Trigonal Ta2W3Nb2 from first principles

This crystal was derived from Ta2W3Mo2 (R-3m) by replacing Mo by Nb.

How was it computed?
We optimised the atoms and lattice with plane-wave r2SCAN in our DFT code, keeping the symmetry. For comparison we relaxed it with the hybrid HSE06 (our DFT code), PBEsol (our DFT code) and the hybrid HSEsol+SOC (our DFT code).

Computing times, on virtual CPUs of a shared AMD EPYC server
Method | k-points | One run
r2SCAN (our DFT code) | 11×11×11 | 1.9 min on 1 CPU
r2SCAN (VASP) | 11×11×11 | not given
PBEsol (our DFT code) | 11×11×11 | 64 s on 1 CPU
SCAN+rVV10 (VASP) | 11×11×11 | not given
SCAN (VASP) | 11×11×11 | not given
HSE06 (our DFT code) | 9×9×9 | 82 s on 12 CPUs
HSEsol+SOC (our DFT code) | 9×9×9 | 4.8 min on 16 CPUs
PBEsol+DMFT (w2dynamics) | 10×10×10 | not given
One run is the wall time to compute the 7-atom cell from scratch, at fixed geometry with those k-points, plus any analysis of its bands, orbitals and charges, which differs between methods. DMFT's k-points and times are for primitive cells, which can have fewer atoms, and one run covers its bands and all the iterations of its loop.

HSE06 tends to make a metal's bands too wide and its moments too large, so a GGA is often nearer to measurement. HSEsol+SOC tends to make a metal's bands too wide and its moments too large, so a GGA is often nearer to measurement. HSEsol is HSE06's screened hybrid on PBEsol in place of PBE. The density of states is a broadened average over interpolated bands, and can be 20% or more from the value at the Fermi level itself.

Where are the atoms?
The crystal is trigonal, R-3m (No. 166, hexagonal axes), with a = 4.569 Å, c = 19.656 Å. Its sites are Nb 6c (0, 0, 0.2852); Ta 6c (0, 0, 0.4293); W 3a (0, 0, 0), 6c (0, 0, 0.1433).

What does the calculation predict?
Property | r2SCAN | HSE06 | PBEsol | HSEsol+SOC
Formation energy (eV/atom) | −0.044 | −0.040 | −0.055 | n/a
Volume per atom (Å³) | 16.92 | 16.84 | 16.60 | 16.52
Bulk modulus (GPa) | 240 | 246 | 247 | n/a
Density of states at E_F (states/eV per atom) | 0.83 | 0.73 | 0.82 | 0.74
Shear modulus (GPa) | 60 | 54 | 70 | n/a
Debye temperature from elasticity (K) | 259 | 246 | 277 | n/a
Highest phonon at Γ (cm⁻¹) | n/a | 238 | 234 | n/a

It has no band gap in r2SCAN, and the states at the Fermi level are mainly Ta d, W d and Nb d. It has none in HSE06 or HSEsol+SOC either. Dynamical mean-field theory (PBEsol+DMFT in w2dynamics; U = 3 eV and J = 0.48 eV on Nb d) describes the paramagnet at 600 K. Such results depend on U and J. The paramagnet is a Fermi liquid. It has a mass enhancement of 1.0 and no large unscreened d moment.

What is known of its stability?
At 0 K, PBEsol finds no imaginary vibration at the zone centre.